Crystal record: Ba2Al4AsP3 (P21)

This crystal was modelled from BaGa2P2 (P21/c) by replacing 25% of the P by As in an ordered pattern, then replacing Ga by Al.

How was it computed?
The geometry is from PBE (our DFT code, 420 eV cutoff) under symmetry constraints. Single-point runs followed with the hybrid HSE06@PBE (GPAW).

Computing times, on virtual CPUs of a shared Intel Xeon (Granite Rapids) server
Method | k-points | One run
PBE (our DFT code) | 3×2×3 | 80 s on 1 CPU
r2SCAN (our DFT code) | 3×2×3 | 2.5 min on 1 CPU
HSE06@PBE (GPAW) | 2×1×2 | not given
One run is the wall time to compute the 20-atom cell from scratch, at fixed geometry with those k-points, plus any analysis of its bands, orbitals and charges, which differs between methods.

The HSE06@PBE k-mesh misses a band edge, which was reached by a step of 0.10 eV along the PBE bands. The formation energy's elemental references include orthorhombic P.

Where are the atoms?
The crystal is monoclinic (P21). Its primitive cell in extended XYZ format, in Å:
20
Lattice="7.5678 0 0.0576 0 9.8376 0 -3.2182 0 6.6771" pbc="T T T"
As 2.855 1.151 6.454
As -0.115 6.07 3.62
P 1.427 8.684 0.24
P 4.532 3.765 3.156
P -1.046 3.132 6.296
P 3.787 8.05 3.777
P 5.406 6.694 0.441
P 0.553 1.776 2.955
Al 4.278 7.019 5.931
Al -1.537 2.1 4.143
Al 0.088 2.837 0.819
Al 5.871 7.756 2.577
Al 4.698 0.021 5.147
Al -1.958 4.94 4.926
Al -0.3 9.773 1.572
Al 6.259 4.854 1.824
Ba 1.904 3.959 5.212
Ba 0.836 8.878 4.862
Ba 2.492 5.918 1.476
Ba 3.466 0.999 1.92

What does the calculation predict?
Property | PBE | HSE06@PBE
Band gap (eV) | 1.04 | 1.57
Formation energy (eV/atom) | −0.765 | n/a
Volume per atom (Å³) | 24.95 | n/a

In PBE the gap is indirect; the valence edge is mainly P p, As p and Al p.

What is known of its stability?
At 0 K, the machine-learned potential PET-MAD-S 1.6 finds no imaginary vibration in a supercell of 80 atoms.